Relaxed structures from a DFT study of Al on Hf's site in HfZrO4 (Cmmm)

They can include metastable forms and reference structures, such as a clean host or a free molecule. Learned potentials proposed many of the starting structures, and made any amorphous part.

A periodic cell (12 Hf, 48 O and 12 Zr atoms), relaxed in r2SCAN:
72
Lattice="6.855 -6.8707 0 -6.855 -6.8707 0 0 0 -9.7154" pbc="T T T"
O 0 -12.419 -8.096
Zr 0 -10.306 -8.096
O -3.427 -8.983 -8.096
O 3.427 -8.983 -8.096
O 0 -8.193 -8.096
Zr -3.427 -6.871 -8.096
Zr 3.428 -6.871 -8.096
O 0 -5.548 -8.096
O -3.427 -4.758 -8.096
O 3.427 -4.758 -8.096
Zr 0 -3.435 -8.096
O 0 -1.323 -8.096
O -1.346 -10.306 -6.477
O 1.346 -10.306 -6.477
O -4.774 -6.871 -6.477
O -2.081 -6.871 -6.477
Hf 0 -6.871 -6.477
O 2.081 -6.871 -6.477
O 4.774 -6.871 -6.477
Hf -3.427 -3.435 -6.477
O -1.346 -3.435 -6.477
O 1.346 -3.435 -6.477
Hf 3.427 -3.435 -6.477
Hf 0 0 -6.477
O 0 -12.419 -4.858
Zr 0 -10.306 -4.858
O -3.427 -8.983 -4.858
O 3.427 -8.983 -4.858
O 0 -8.193 -4.858
Zr -3.427 -6.871 -4.858
Zr 3.428 -6.871 -4.858
O 0 -5.548 -4.858
O -3.427 -4.758 -4.858
O 3.427 -4.758 -4.858
Zr 0 -3.435 -4.858
O 0 -1.323 -4.858
O -1.346 -10.306 -3.238
O 1.346 -10.306 -3.238
O -4.774 -6.871 -3.238
O -2.081 -6.871 -3.238
Hf 0 -6.871 -3.238
O 2.081 -6.871 -3.238
O 4.774 -6.871 -3.238
Hf -3.427 -3.435 -3.238
O -1.346 -3.435 -3.238
O 1.346 -3.435 -3.238
Hf 3.427 -3.435 -3.238
Hf 0 0 -3.238
O 0 -12.419 -1.619
Zr 0 -10.306 -1.619
O -3.427 -8.983 -1.619
O 3.427 -8.983 -1.619
O 0 -8.193 -1.619
Zr -3.427 -6.871 -1.619
Zr 3.428 -6.871 -1.619
O 0 -5.548 -1.619
O -3.427 -4.758 -1.619
O 3.427 -4.758 -1.619
Zr 0 -3.435 -1.619
O 0 -1.323 -1.619
O -1.346 -10.306 0
O 1.346 -10.306 0
O -4.774 -6.871 0
O -2.081 -6.871 0
Hf 0 -6.871 0
O 2.081 -6.871 0
O 4.774 -6.871 0
Hf -3.427 -3.435 0
O -1.346 -3.435 0
O 1.346 -3.435 0
Hf 3.427 -3.435 0
Hf 0 0 0

A periodic cell (1 Al, 11 Hf, 48 O and 12 Zr atoms, charge -1), relaxed in r2SCAN:
72
Lattice="6.855 -6.8707 0 -6.855 -6.8707 0 0 0 -9.7154" pbc="T T T"
Al 0.001 -13.726 -9.713
O 4.86 -6.871 -9.714
O 0.001 -12.454 -8.183
O 0.001 -1.287 -8.181
Zr 0.001 -10.371 -8.108
O -3.438 -8.987 -8.095
O 3.439 -8.988 -8.094
O 0 -8.206 -8.102
Zr -3.504 -6.872 -8.122
Zr 3.5 -6.873 -8.119
O 0.001 -5.541 -8.102
O -3.438 -4.757 -8.095
O 3.439 -4.757 -8.095
Zr 0.001 -3.359 -8.11
Hf 0.001 -13.738 -6.524
O -1.346 -10.33 -6.481
O 1.348 -10.329 -6.481
O -4.779 -6.872 -6.461
O -2.092 -6.873 -6.497
Hf -0.001 -6.869 -6.5
O 2.093 -6.872 -6.497
O 4.781 -6.872 -6.463
Hf -3.426 -3.438 -6.479
O -1.346 -3.416 -6.481
O 1.348 -3.417 -6.481
Hf 3.428 -3.437 -6.48
O 0.001 -12.422 -4.862
Zr 0.001 -10.321 -4.857
O -3.413 -8.987 -4.858
O 3.414 -8.987 -4.858
O 0.001 -8.198 -4.858
Zr -3.39 -6.873 -4.858
Zr 3.391 -6.872 -4.856
O 0.001 -5.548 -4.858
O -3.412 -4.758 -4.859
O 3.414 -4.758 -4.859
Zr 0.001 -3.422 -4.858
O 0.001 -1.321 -4.856
O -4.78 -6.87 -3.253
O 4.78 -6.87 -3.255
O -1.346 -10.331 -3.236
O 1.348 -10.332 -3.236
O -2.091 -6.873 -3.22
Hf 0.002 -6.875 -3.218
O 2.093 -6.873 -3.22
Hf -3.426 -3.438 -3.237
O -1.346 -3.419 -3.236
O 1.348 -3.419 -3.236
Hf 3.428 -3.439 -3.236
Hf 0.001 -0.005 -3.183
Zr 0 -10.372 -1.607
O -3.437 -8.988 -1.622
O 3.439 -8.988 -1.623
O 0.001 -8.206 -1.615
Zr -3.498 -6.872 -1.596
Zr 3.506 -6.873 -1.591
O 0.001 -5.541 -1.616
O -3.436 -4.757 -1.621
O 3.438 -4.757 -1.621
Zr 0 -3.373 -1.607
O 0 -12.455 -1.529
O 0.001 -1.292 -1.542
O -1.352 -10.294 0
O 1.353 -10.295 0
O -4.859 -6.872 -0.002
O -2.115 -6.873 0
Hf 0.001 -6.869 0
O 2.116 -6.873 0
Hf -3.427 -3.437 -0.001
O -1.351 -3.448 -0.001
O 1.353 -3.448 -0.001
Hf 3.428 -3.437 0

A periodic cell (1 Al, 11 Hf, 48 O and 12 Zr atoms, charge +1), relaxed in r2SCAN:
72
Lattice="6.855 -6.8707 0 -6.855 -6.8707 0 0 0 -9.7154" pbc="T T T"
O -1.342 -10.339 -9.679
O -2.17 -6.859 -9.705
O 4.801 -6.855 -9.702
O -5.371 -6.419 -9.103
O 0.366 -12.573 -8.352
O -0.145 -1.328 -8.176
Zr 0.059 -10.207 -8.128
O 3.414 -8.971 -8.099
O -3.472 -8.944 -8.127
O 0.008 -8.184 -8.112
Zr 3.419 -6.861 -8.118
O -0.024 -5.558 -8.103
O -3.398 -4.736 -8.085
O 3.402 -4.746 -8.101
Zr -0.011 -3.399 -8.111
Zr -3.419 -6.829 -8.046
O -1.328 -10.395 -6.548
Hf -3.432 -10.294 -6.495
O 1.349 -10.334 -6.487
Hf 3.439 -10.285 -6.475
O -4.802 -6.898 -6.457
Hf 0.023 -6.853 -6.474
O 2.092 -6.868 -6.478
O -2.106 -6.849 -6.486
O 4.799 -6.808 -6.51
O -1.343 -3.43 -6.463
O 1.342 -3.405 -6.487
Hf -0.013 -0.169 -6.452
O 0.016 -12.477 -4.865
Zr -0.011 -10.374 -4.875
O -3.4 -8.969 -4.874
O 3.427 -8.966 -4.856
O 0.005 -8.229 -4.892
Zr -3.487 -6.855 -4.899
Zr 3.463 -6.849 -4.87
O 0.03 -5.578 -4.851
O -3.433 -4.753 -4.857
O 3.41 -4.738 -4.863
Zr -0.002 -3.488 -4.851
O 0.008 -1.353 -4.838
O -2.026 -6.873 -3.327
Hf -3.434 -10.287 -3.249
O -1.354 -10.33 -3.25
O 1.33 -10.342 -3.238
Hf 3.416 -10.286 -3.242
Hf 0.094 -6.957 -3.246
Hf -6.827 -6.864 -3.161
O -4.731 -6.874 -3.201
O 2.126 -6.881 -3.243
O 4.803 -6.878 -3.25
O -1.35 -3.434 -3.239
O 1.346 -3.415 -3.234
Zr -3.21 -6.849 -1.78
O -0.029 -5.572 -1.655
Zr -0.023 -10.413 -1.613
O 3.446 -8.977 -1.623
O -3.449 -8.933 -1.597
O -0.053 -8.213 -1.609
Zr 3.49 -6.856 -1.619
O -3.447 -4.78 -1.617
O 3.442 -4.74 -1.636
Zr -0.002 -3.412 -1.618
O -0.062 -12.486 -1.543
O 0.014 -1.309 -1.507
Al 6.627 -7.018 -0.066
O 1.357 -10.273 -0.033
O 2.079 -6.856 -0.028
Hf 0.009 -6.831 -0.031
O -1.352 -3.473 -0.018
O 1.344 -3.466 -0.004
Hf -3.418 -3.428 -0.004
Hf 3.424 -3.436 -0.004

A periodic cell (1 Al, 11 Hf, 48 O and 12 Zr atoms, charge +3), relaxed in r2SCAN:
72
Lattice="6.855 -6.8707 0 -6.855 -6.8707 0 0 0 -9.7154" pbc="T T T"
O -1.35 -10.334 -9.683
O -2.155 -6.862 -9.704
O 4.807 -6.859 -9.71
O -5.409 -6.432 -9.072
O 0.385 -12.564 -8.364
O -0.118 -1.304 -8.226
Zr 0.035 -10.185 -8.124
O 3.405 -8.97 -8.102
O -3.473 -8.938 -8.128
O 0.002 -8.18 -8.109
Zr 3.423 -6.857 -8.119
O -0.017 -5.554 -8.101
O -3.417 -4.745 -8.094
O 3.4 -4.747 -8.104
Zr -0.017 -3.426 -8.116
Zr -3.372 -6.838 -8.026
O -1.338 -10.386 -6.543
Hf -3.438 -10.289 -6.493
O 1.338 -10.338 -6.493
Hf 3.416 -10.281 -6.475
O -4.78 -6.905 -6.458
O -2.088 -6.852 -6.475
Hf 0.042 -6.857 -6.466
O 2.103 -6.871 -6.476
O 4.826 -6.827 -6.525
O -1.353 -3.406 -6.476
O 1.333 -3.389 -6.495
Hf 0.016 -0.157 -6.431
O 0.023 -12.482 -4.878
Zr -0.027 -10.367 -4.875
O -3.402 -8.971 -4.869
O 3.422 -8.967 -4.856
O 0.013 -8.231 -4.887
Zr -3.481 -6.86 -4.881
Zr 3.481 -6.849 -4.873
O 0.033 -5.573 -4.856
O -3.429 -4.755 -4.864
O 3.412 -4.742 -4.87
Zr -0.012 -3.491 -4.849
O 0.024 -1.352 -4.835
O -2.021 -6.873 -3.314
O 2.131 -6.879 -3.253
O 1.324 -10.36 -3.239
Hf -3.442 -10.29 -3.249
O -1.358 -10.343 -3.243
Hf 3.407 -10.296 -3.244
Hf -6.817 -6.866 -3.159
O -4.732 -6.866 -3.19
Hf 0.099 -6.947 -3.248
O 4.817 -6.872 -3.245
O -1.36 -3.437 -3.238
O 1.337 -3.417 -3.24
Zr -3.203 -6.858 -1.768
Zr -0.03 -10.399 -1.61
O 3.436 -8.979 -1.628
O -3.455 -8.935 -1.602
O -0.045 -8.214 -1.614
Zr 3.476 -6.858 -1.628
O -0.022 -5.568 -1.649
O -3.456 -4.787 -1.607
O 3.428 -4.743 -1.63
Zr -0.012 -3.418 -1.625
O -0.05 -12.502 -1.511
O 0.012 -1.312 -1.514
Al 6.609 -7.02 -0.098
Hf -3.431 -10.298 -0.006
O 1.345 -10.27 -0.026
Hf 3.422 -10.294 -0.007
O 2.082 -6.863 -0.026
Hf 0.015 -6.837 -0.031
O -1.363 -3.465 -0.015
O 1.338 -3.452 -0.002

A periodic cell (1 Al, 11 Hf, 48 O and 12 Zr atoms, atomic moments summing to 0.9 μB), relaxed in r2SCAN:
72
Lattice="6.855 -6.8707 0 -6.855 -6.8707 0 0 0 -9.7154" pbc="T T T"
O -1.356 -3.448 -9.714
O -0.003 -12.455 -8.189
O -0.002 -1.288 -8.188
Zr -0.003 -10.366 -8.109
O -3.443 -8.986 -8.098
O 3.434 -8.986 -8.097
O -0.005 -8.204 -8.103
Zr -3.5 -6.873 -8.12
Zr 3.49 -6.873 -8.118
O -0.002 -5.539 -8.104
O -3.443 -4.759 -8.098
O 3.433 -4.759 -8.098
Zr -0.003 -3.377 -8.108
O -1.35 -10.332 -6.482
O 1.343 -10.33 -6.484
Hf 3.423 -10.309 -6.48
O -4.787 -6.871 -6.466
O -2.095 -6.872 -6.498
Hf -0.004 -6.872 -6.5
O 2.088 -6.872 -6.497
O 4.779 -6.871 -6.467
Hf 6.851 -6.871 -6.524
O -1.351 -3.413 -6.483
O 1.344 -3.415 -6.484
Hf 3.424 -3.438 -6.48
O -0.002 -12.424 -4.856
Zr -0.003 -10.318 -4.859
O -3.417 -8.986 -4.86
O 3.41 -8.986 -4.859
O -0.003 -8.198 -4.859
Zr -3.395 -6.873 -4.86
Zr 3.387 -6.873 -4.859
O -0.003 -5.544 -4.86
O -3.417 -4.759 -4.859
O 3.408 -4.759 -4.859
Zr -0.003 -3.424 -4.859
O -0.003 -1.319 -4.859
O -4.786 -6.875 -3.251
O 4.779 -6.871 -3.253
O -1.35 -10.331 -3.236
O 1.343 -10.329 -3.234
Hf 3.423 -10.307 -3.239
O -2.094 -6.872 -3.224
Hf -0.003 -6.871 -3.22
O 2.089 -6.873 -3.22
Hf 6.852 -6.87 -3.194
O -1.351 -3.413 -3.236
O 1.343 -3.41 -3.234
Hf 3.424 -3.437 -3.239
Zr -0.005 -10.363 -1.609
O -3.436 -8.985 -1.622
O 3.436 -8.986 -1.621
O -0.004 -8.204 -1.618
Zr -3.495 -6.873 -1.601
Zr 3.491 -6.873 -1.599
O -0.004 -5.538 -1.616
O -3.439 -4.759 -1.622
O 3.432 -4.759 -1.621
Zr -0.006 -3.376 -1.61
O -0.002 -12.454 -1.529
O -0.006 -1.288 -1.525
O -1.356 -10.296 -0.001
O 1.348 -10.296 -0.003
Hf 3.423 -10.308 -0.002
O -4.873 -6.874 -0.002
O -2.118 -6.871 -0.002
Hf -0.004 -6.87 -0.002
O 2.11 -6.872 -0.001
O 4.865 -6.87 -0.002
Al 6.854 -6.87 -0.002
O 1.348 -3.446 -0.003
Hf 3.423 -3.437 -0.003

A periodic cell (1 Al, 11 Hf, 48 O and 12 Zr atoms, charge +2, atomic moments summing to 0.9 μB), relaxed in r2SCAN:
72
Lattice="6.855 -6.8707 0 -6.855 -6.8707 0 0 0 -9.7154" pbc="T T T"
O -1.339 -10.334 -9.678
O -2.152 -6.862 -9.701
O 4.795 -6.86 -9.708
O -5.476 -6.447 -9.054
O 0.349 -12.566 -8.35
O -0.088 -1.278 -8.261
Zr 0.049 -10.174 -8.121
O 3.411 -8.972 -8.101
O -3.459 -8.938 -8.127
O 0.004 -8.175 -8.103
Zr 3.423 -6.858 -8.119
O -0.014 -5.566 -8.098
O -3.418 -4.756 -8.097
O 3.4 -4.747 -8.099
Zr 0.005 -3.476 -8.119
Zr -3.336 -6.84 -8.006
O -1.327 -10.391 -6.541
Hf -3.428 -10.295 -6.491
O 1.347 -10.336 -6.489
Hf 3.429 -10.282 -6.477
O -4.773 -6.906 -6.46
O -2.074 -6.856 -6.461
Hf 0.057 -6.859 -6.453
O 2.112 -6.872 -6.474
O 4.836 -6.84 -6.531
O -1.335 -3.391 -6.49
O 1.339 -3.384 -6.495
Hf 0.019 -0.126 -6.394
O 0.034 -12.476 -4.868
Zr -0.013 -10.356 -4.871
O -3.394 -8.971 -4.869
O 3.43 -8.972 -4.857
O 0.02 -8.224 -4.881
Zr -3.487 -6.861 -4.868
Zr 3.49 -6.856 -4.871
O 0.038 -5.568 -4.856
O -3.419 -4.758 -4.867
O 3.417 -4.745 -4.87
Zr -0.005 -3.481 -4.85
O 0.024 -1.343 -4.83
O -2.02 -6.872 -3.31
O 2.133 -6.878 -3.257
O 1.33 -10.355 -3.236
Hf -3.434 -10.295 -3.248
O -1.348 -10.341 -3.244
Hf 3.415 -10.297 -3.243
O -4.73 -6.868 -3.19
Hf 0.102 -6.94 -3.244
O 4.815 -6.871 -3.244
O -1.349 -3.435 -3.239
O 1.343 -3.412 -3.239
Hf -6.818 -6.861 -3.146
Zr -3.199 -6.859 -1.767
Zr -0.018 -10.403 -1.609
O 3.445 -8.982 -1.629
O -3.448 -8.935 -1.598
O -0.043 -8.211 -1.615
Zr 3.472 -6.859 -1.631
O -0.021 -5.568 -1.645
O -3.456 -4.79 -1.602
O 3.436 -4.742 -1.631
Zr -0.002 -3.41 -1.623
O -0.056 -12.499 -1.514
O 0.01 -1.302 -1.512
Al 6.573 -7 -0.137
Hf -3.422 -10.305 -0.004
O 1.353 -10.273 -0.021
Hf 3.434 -10.292 -0.005
O 2.081 -6.862 -0.026
Hf 0.02 -6.843 -0.041
O -1.347 -3.464 -0.008
O 1.345 -3.456 0

A periodic cell (1 Al, 23 Hf, 96 O and 24 Zr atoms, charge -1), relaxed in r2SCAN:
144
Lattice="-13.71 0 0 -6.855 -6.8707 9.7154 -6.855 6.8707 9.7154" pbc="T T T"
O -8.961 0.001 0.001
Hf -6.855 0.001 0
O -4.749 0.001 0
O -1.998 0.001 0.001
Zr -10.353 0.001 1.589
Zr -3.359 0.001 1.59
Hf -13.71 0.002 3.146
O -15.784 0.002 3.241
O -11.636 0.002 3.241
O -8.945 0.001 3.218
Hf -6.855 0.001 3.24
O -4.765 0.001 3.218
Zr -13.71 -3.427 4.847
O -13.71 -1.319 4.822
Zr -10.265 0.001 4.842
Zr -3.445 0.001 4.843
O -13.71 1.322 4.823
Zr -6.855 -3.442 4.868
O -10.274 -2.113 4.859
O -3.436 -2.113 4.859
O -6.855 -1.323 4.86
O -6.855 1.325 4.86
O -10.274 2.115 4.859
O -3.435 2.115 4.859
Zr -6.855 3.443 4.869
Hf -13.71 0.001 6.437
O -8.202 -3.453 6.488
O -5.509 -3.453 6.488
Hf -17.137 -3.437 6.479
O -15.055 -3.428 6.473
O -12.365 -3.429 6.473
Hf -10.283 -3.437 6.479
O -15.792 0.001 6.465
O -11.628 0.001 6.465
O -8.94 0.001 6.477
Hf -6.855 0.001 6.502
O -4.771 0.001 6.477
Hf -17.137 3.439 6.479
O -15.055 3.431 6.473
O -12.365 3.431 6.474
Hf -10.283 3.439 6.479
O -8.202 3.453 6.487
O -5.508 3.453 6.487
O -13.71 -5.544 8.101
O -17.141 -4.753 8.1
O -10.278 -4.753 8.1
Zr -6.855 -3.499 8.114
Zr -13.71 -3.428 8.095
O -17.128 -2.11 8.093
O -10.292 -2.11 8.093
O -13.71 -1.317 8.085
O -6.855 -1.332 8.098
Zr -17.133 0.001 8.093
Zr -10.287 0.001 8.093
O -13.71 1.32 8.085
O -6.855 1.333 8.098
O -17.128 2.112 8.093
O -10.292 2.112 8.093
Zr -13.71 3.43 8.095
Zr -6.855 3.502 8.114
O -17.142 4.755 8.099
O -10.278 4.755 8.1
O -13.71 5.546 8.101
O -6.855 -5.583 8.205
O -6.855 5.583 8.199
O -18.568 -6.869 9.715
Al -6.855 -6.862 9.717
O -19.211 -3.412 9.716
Hf -17.138 -3.431 9.716
O -15.055 -3.424 9.716
O -12.366 -3.425 9.716
Hf -10.282 -3.431 9.716
O -8.209 -3.411 9.716
O -18.475 0.002 9.716
O -15.787 0.001 9.716
Hf -13.71 0.001 9.716
O -11.633 0.001 9.716
O -8.945 0.001 9.716
Hf -6.855 0.002 9.716
O -19.211 3.414 9.716
Hf -17.138 3.434 9.716
O -15.054 3.427 9.716
O -12.366 3.427 9.716
Hf -10.282 3.434 9.716
O -8.209 3.414 9.716
O -20.565 -5.582 11.228
O -20.565 5.585 11.23
O -13.71 -5.544 11.331
O -17.142 -4.753 11.332
O -10.278 -4.753 11.332
Zr -20.565 -3.498 11.317
Zr -13.71 -3.428 11.337
O -17.128 -2.11 11.339
O -10.292 -2.11 11.339
O -20.565 -1.331 11.334
O -13.71 -1.317 11.346
Zr -17.133 0.001 11.339
Zr -10.287 0.001 11.339
O -20.565 1.334 11.334
O -13.71 1.319 11.347
O -17.128 2.112 11.338
O -10.292 2.112 11.338
Zr -13.71 3.43 11.337
Zr -20.565 3.505 11.317
O -17.142 4.755 11.332
O -10.278 4.755 11.332
O -13.71 5.546 11.33
O -21.911 -3.452 12.944
O -19.219 -3.452 12.944
Hf -20.565 0.002 12.93
O -21.911 3.455 12.944
O -19.219 3.454 12.944
Hf -17.137 -3.437 12.953
O -15.055 -3.429 12.958
O -12.365 -3.429 12.959
Hf -10.283 -3.436 12.953
O -22.649 0.001 12.954
O -18.48 0.001 12.954
O -15.792 0.001 12.967
Hf -13.71 0.001 12.996
O -11.628 0.001 12.967
Hf -17.137 3.439 12.952
O -15.055 3.431 12.958
O -12.365 3.431 12.959
Hf -10.283 3.439 12.953
Zr -20.565 -3.441 14.563
O -23.984 -2.113 14.573
O -17.146 -2.113 14.573
O -20.565 -1.323 14.572
O -13.71 -1.32 14.61
Zr -23.975 0.001 14.589
Zr -17.155 0.001 14.59
O -20.565 1.326 14.572
O -13.71 1.322 14.608
O -23.984 2.115 14.573
O -17.146 2.115 14.573
O -22.655 0.001 16.213
Hf -20.565 0.001 16.192
O -18.475 0.001 16.214
O -15.783 0.002 16.191
O -11.637 0.002 16.191
Hf -13.71 0 16.289
Zr -24.061 0.001 17.842
Zr -17.067 0.001 17.843

A periodic cell (24 Hf, 96 O and 24 Zr atoms), relaxed in r2SCAN:
144
Lattice="-13.71 0 0 -6.855 -6.8707 9.7154 -6.855 6.8707 9.7154" pbc="T T T"
O -11.629 0 0
O -8.936 0 0
Hf -6.855 0 0
O -4.774 0 0
O -2.081 0 0
Hf 0 0 0
Zr -10.282 0 1.619
Zr -3.427 0 1.619
O -15.791 0 3.239
Hf -13.71 0 3.239
O -11.629 0 3.239
O -8.936 0 3.239
Hf -6.855 0 3.239
O -4.774 0 3.239
Zr -13.71 -3.435 4.858
Zr -6.855 -3.435 4.858
O -10.283 -2.113 4.858
O -3.428 -2.113 4.858
O -13.71 -1.323 4.858
O -6.855 -1.323 4.858
Zr -10.283 0 4.858
Zr -3.427 0 4.858
O -13.71 1.323 4.858
O -6.855 1.323 4.858
O -10.283 2.113 4.858
O -3.428 2.113 4.858
Zr -13.71 3.435 4.858
Zr -6.855 3.435 4.858
Hf -17.137 -3.435 6.477
O -15.056 -3.435 6.477
O -12.364 -3.435 6.477
Hf -10.283 -3.435 6.477
O -8.201 -3.435 6.477
O -5.509 -3.435 6.477
O -15.791 0 6.477
Hf -13.71 0 6.477
O -11.629 0 6.477
O -8.936 0 6.477
Hf -6.855 0 6.477
O -4.774 0 6.477
Hf -17.137 3.435 6.477
O -15.056 3.435 6.477
O -12.364 3.435 6.477
Hf -10.283 3.435 6.477
O -8.201 3.435 6.477
O -5.509 3.435 6.477
O -13.71 -5.548 8.096
O -6.855 -5.548 8.096
O -17.138 -4.758 8.096
O -10.283 -4.758 8.096
Zr -13.71 -3.435 8.096
Zr -6.855 -3.435 8.096
O -17.137 -2.113 8.096
O -10.283 -2.113 8.096
O -13.71 -1.323 8.096
O -6.855 -1.323 8.096
Zr -17.137 0 8.096
Zr -10.283 0 8.096
O -13.71 1.323 8.096
O -6.855 1.323 8.096
O -17.137 2.113 8.096
O -10.283 2.113 8.096
Zr -13.71 3.435 8.096
Zr -6.855 3.435 8.096
O -17.137 4.758 8.096
O -10.283 4.758 8.096
O -13.71 5.548 8.096
O -6.855 5.548 8.096
O -19.219 -3.435 9.715
Hf -17.137 -3.435 9.715
O -15.056 -3.435 9.715
O -12.364 -3.435 9.715
Hf -10.283 -3.435 9.715
O -8.201 -3.435 9.715
O -18.484 0 9.715
O -15.791 0 9.715
Hf -13.71 0 9.715
O -11.629 0 9.715
O -8.936 0 9.715
Hf -6.855 0 9.715
O -19.219 3.435 9.715
Hf -17.137 3.435 9.715
O -15.056 3.435 9.715
O -12.364 3.435 9.715
Hf -10.283 3.435 9.715
O -8.201 3.435 9.715
O -20.565 -5.548 11.335
O -13.71 -5.548 11.335
O -17.137 -4.758 11.335
O -10.283 -4.758 11.335
Zr -20.565 -3.435 11.335
Zr -13.71 -3.435 11.335
O -17.137 -2.113 11.335
O -10.283 -2.113 11.335
O -20.565 -1.323 11.335
O -13.71 -1.323 11.335
Zr -17.137 0 11.335
Zr -10.283 0 11.335
O -20.565 1.323 11.335
O -13.71 1.323 11.335
O -17.137 2.113 11.335
O -10.283 2.113 11.335
Zr -20.565 3.435 11.335
Zr -13.71 3.435 11.335
O -17.137 4.758 11.335
O -10.283 4.758 11.335
O -20.565 5.548 11.335
O -13.71 5.548 11.335
O -21.911 -3.435 12.954
O -19.219 -3.435 12.954
Hf -17.137 -3.435 12.954
O -15.056 -3.435 12.954
O -12.364 -3.435 12.954
Hf -10.283 -3.435 12.954
O -22.646 0 12.954
Hf -20.565 0 12.954
O -18.484 0 12.954
O -15.791 0 12.954
Hf -13.71 0 12.954
O -11.629 0 12.954
O -21.911 3.435 12.954
O -19.219 3.435 12.954
Hf -17.137 3.435 12.954
O -15.056 3.435 12.954
O -12.364 3.435 12.954
Hf -10.283 3.435 12.954
O -17.137 -2.113 14.573
O -10.283 -2.113 14.573
O -20.565 -1.323 14.573
O -13.71 -1.323 14.573
Zr -17.137 0 14.573
Zr -10.283 0 14.573
O -20.565 1.323 14.573
O -13.71 1.323 14.573
O -17.137 2.113 14.573
O -10.283 2.113 14.573
O -22.646 0 16.192
Hf -20.565 0 16.192
O -18.484 0 16.192
O -15.791 0 16.192
Hf -13.71 0 16.192
O -11.629 0 16.192
Zr -23.992 0 17.812
Zr -17.137 0 17.812

A periodic cell (1 Al, 23 Hf, 96 O and 24 Zr atoms, charge +1), relaxed in r2SCAN:
144
Lattice="-13.71 0 0 -6.855 -6.8707 9.7154 -6.855 6.8707 9.7154" pbc="T T T"
O -9.037 0.001 0.017
Hf -6.857 -0.005 0.01
O -2.039 0.006 0.02
Zr -3.424 -0.017 1.608
Zr -10.27 0.039 1.714
Hf -13.703 -0.166 3.236
O -8.95 0.012 3.248
O -4.764 -0.013 3.237
O -15.761 0.054 3.209
O -11.639 -0.032 3.293
Hf -6.833 -0.006 3.252
O -13.705 1.272 4.819
Zr -13.708 3.377 4.841
O -17.132 -2.116 4.856
O -10.275 -2.109 4.868
O -13.721 -1.36 4.854
O -6.858 -1.339 4.854
Zr -17.125 0.003 4.855
Zr -10.284 0.007 4.903
O -6.853 1.309 4.865
O -17.137 2.113 4.871
O -10.27 2.117 4.862
Zr -6.845 3.43 4.869
O -15.06 -3.46 6.476
O -12.365 -3.454 6.478
O -8.202 -3.466 6.483
O -5.514 -3.471 6.492
Hf -17.146 -3.428 6.473
Hf -10.281 -3.439 6.478
O -15.785 -0.003 6.471
Hf -13.713 0.002 6.483
O -11.633 -0.011 6.49
O -8.932 -0.008 6.493
Hf -6.845 -0.039 6.489
O -4.759 -0.011 6.467
Hf -17.14 3.441 6.474
O -15.056 3.426 6.467
O -12.369 3.419 6.47
Hf -10.279 3.437 6.485
O -8.195 3.454 6.488
O -5.503 3.458 6.49
O -13.752 -5.578 8.086
O -17.142 -4.782 8.107
O -10.27 -4.768 8.095
Zr -6.868 -3.542 8.109
Zr -13.706 -3.443 8.096
O -17.115 -2.116 8.092
O -10.273 -2.124 8.102
O -13.714 -1.334 8.095
O -6.859 -1.348 8.107
Zr -17.13 0.003 8.094
Zr -10.279 -0.01 8.105
O -13.715 1.308 8.095
O -6.837 1.318 8.081
O -17.131 2.126 8.09
O -10.295 2.103 8.092
Zr -13.713 3.414 8.095
Zr -6.853 3.456 8.108
O -17.166 4.803 8.118
O -10.281 4.755 8.106
O -13.75 5.539 8.101
O -6.911 -5.621 8.184
O -6.827 5.566 8.229
Al -7.075 6.725 9.649
O -12.356 -3.452 9.711
Hf -10.272 -3.45 9.717
O -19.193 -3.409 9.694
Hf -17.115 -3.425 9.721
O -15.042 -3.44 9.719
O -18.474 0.008 9.711
O -15.79 0.002 9.717
Hf -13.712 -0.015 9.731
O -11.628 -0.012 9.717
O -8.926 -0.006 9.712
Hf -6.841 0.024 9.681
O -19.223 3.408 9.725
Hf -17.146 3.439 9.719
O -15.064 3.434 9.714
O -12.375 3.427 9.714
Hf -10.292 3.419 9.715
O -8.215 3.388 9.699
O -11.634 6.861 9.702
O -8.182 -3.48 9.76
O -19.084 -6.417 10.316
O -20.191 -5.706 11.081
O -20.707 5.539 11.246
O -13.726 -5.561 11.335
O -10.305 -4.775 11.328
Zr -13.688 -3.437 11.34
Zr -20.49 -3.338 11.307
O -17.137 -2.102 11.335
O -10.266 -2.125 11.338
O -20.537 -1.325 11.328
O -13.707 -1.331 11.347
Zr -17.139 0.015 11.331
Zr -10.264 -0.01 11.307
O -20.57 1.312 11.336
O -13.717 1.31 11.347
O -17.134 2.13 11.342
O -10.288 2.1 11.337
Zr -13.72 3.418 11.337
Zr -20.592 3.457 11.32
O -10.286 4.745 11.337
O -17.189 4.798 11.311
O -13.732 5.545 11.335
O -17.097 -4.738 11.353
O -21.876 -3.542 12.888
O -19.201 -3.461 12.946
Hf -10.266 -3.461 12.943
O -11.633 -0.008 12.924
O -19.235 3.469 12.946
O -12.347 -3.452 12.959
Hf -17.112 -3.413 12.967
O -15.038 -3.423 12.962
O -22.644 -0.008 12.952
Hf -20.554 0.012 12.953
O -18.474 -0.001 12.959
O -15.786 -0.004 12.956
Hf -13.721 -0.013 12.985
O -21.919 3.414 12.968
O -15.068 3.436 12.957
O -12.373 3.422 12.958
Hf -10.292 3.422 12.952
Hf -17.151 3.456 12.955
Zr -10.334 -0.008 14.501
O -23.97 -2.117 14.556
O -17.136 -2.104 14.584
O -20.55 -1.354 14.554
O -13.679 -1.329 14.603
Zr -17.11 0.005 14.572
O -20.535 1.294 14.579
O -13.69 1.301 14.611
O -17.148 2.117 14.562
O -10.292 2.099 14.577
Zr -20.57 3.382 14.577
Zr -13.716 3.414 14.58
O -22.596 -0.01 16.113
Hf -20.474 -0.049 16.183
O -18.448 -0.008 16.208
O -15.763 -0.023 16.196
O -11.586 -0.006 16.221
Hf -13.678 -0.008 16.275
Zr -23.789 0.018 17.651
Zr -17.075 -0.003 17.824
